Computed properties of Ba4N2Se (Cmcm)

Ba4N2Se was modelled from Ca4N2Se (Cmcm) by replacing Ca by Ba.

The geometry is from r2SCAN (our DFT code, 500 eV cutoff) under symmetry constraints. Single-point runs followed with G0W0@r2SCAN (VASP). Values from PBEsol (our DFT code) follow a separate relaxation.

Computing times, on virtual CPUs of a shared Intel Xeon server
Method | k-points | One run
r2SCAN (our DFT code) | 7×7×2 | 2.3 min on 2 CPUs
PBEsol (our DFT code) | 7×7×2 | 2.7 min on 1 CPU
r2SCAN+rVV10 (our DFT code) | 7×7×2 | 76 s on 2 CPUs
DD-r2SCANH (VASP) | 4×4×1 | not given
HSE06 (VASP) | 4×4×1 | not given
G0W0@r2SCAN (VASP) | 4×4×1 | not given
One run is the wall time to compute the 14-atom cell from scratch, at fixed geometry with those k-points, plus any analysis of its bands, orbitals and charges, which differs between methods. One run of DD-r2SCANH (VASP) leaves out the run for its permittivity.

A machine-learned potential finds that this structure, once disturbed, distorts and gains at least 7 meV per atom. The G0W0@r2SCAN gap is rough, as its basis and k-mesh aren't fully converged.

Property | Method and value
Band gap (eV) | r2SCAN gives 0.42, G0W0@r2SCAN gives 0.52, PBEsol gives 0.10
Formation energy (eV/atom) | r2SCAN gives −1.052, PBEsol gives −0.920
Volume per atom (Å³) | r2SCAN gives 28.70, PBEsol gives 27.54
Harmonic-mean electron mass (m_e) | r2SCAN gives 0.573
Harmonic-mean hole mass (m_e) | r2SCAN gives 0.86

In r2SCAN the gap is direct; the valence edge is mainly N p; the conduction edge is mainly Ba d. The hybrid DD-r2SCANH in the program VASP disagrees on the band gap, giving 1.14 eV. The hybrid HSE06 in the program VASP disagrees on the band gap, giving 1.00 eV.

At 0 K, PBEsol finds it unstable against strain.

{"space_group": "Cmcm (No. 63)", "abc_angstrom": [4.291, 13.772, 13.602], "angles": [90, 90, 90], "sites": [["N", "8f", 0, 0.6429, 0.0626], ["Ba", "4a", 0, 0, 0], ["Ba", "4c", 0, 0.5766, 0.25], ["Ba", "8f", 0, 0.271, 0.1046], ["Se", "4c", 0, 0.0948, 0.75]]}